Relaxed structures: Nb2S3Se

The amount of Ta in Nb2S3Se was varied, by putting it in place of one Nb atom (site 4 of 4) in cells of 36 and 12 atoms. In each cell the atoms and the lattice relaxed.

Ta substituting for Nb (site 4 of 4) in Nb2S3Se (P3m1), 8.33% Ta, relaxed in PBE+D3(BJ):
{"group": "P31m", "cell": {"a": 5.777, "c": 24.209}, "sites": [["Nb", "1a", 0, 0, 0.6254], ["Nb", "2b", "1/3", "2/3", 0.1272], ["Nb", "2b", "1/3", "2/3", 0.6254], ["Nb", "3c", 0, 0.6667, 0.3824], ["Nb", "3c", 0, 0.6667, 0.8709], ["S", "1a", 0, 0, 0.4451], ["S", "1a", 0, 0, 0.8068], ["S", "1a", 0, 0, 0.9352], ["S", "2b", "1/3", "2/3", 0.4451], ["S", "2b", "1/3", "2/3", 0.8068], ["S", "2b", "1/3", "2/3", 0.9352], ["S", "3c", 0, "2/3", 0.5612], ["S", "3c", 0, 0.6667, 0.6894], ["S", "3c", 0, 0.6677, 0.1904], ["Se", "1a", 0, 0, 0.3103], ["Se", "2b", "1/3", "2/3", 0.3103], ["Se", "3c", 0, 0.6673, 0.0555], ["Ta", "1a", 0, 0, 0.1277]]}

Ta substituting for Nb (site 4 of 4) in Nb2S3Se (P3m1), 25% Ta, relaxed in PBE+D3(BJ):
12
Lattice="3.3347 0 0 -1.6674 -2.888 0 0 0 -24.2755" pbc="T T T"
S 0 -1.925 -22.691
Nb 1.667 -0.963 -21.133
S 0 -1.925 -19.581
S 1.667 -0.963 -16.734
Nb 0 -1.925 -15.183
S 1.667 -0.963 -13.627
S 0 -1.925 -10.813
Nb 1.667 -0.963 -9.296
Se 0 -1.925 -7.549
S 1.667 -0.963 -4.614
Ta 0 -1.925 -3.085
Se 1.667 -0.963 -1.348
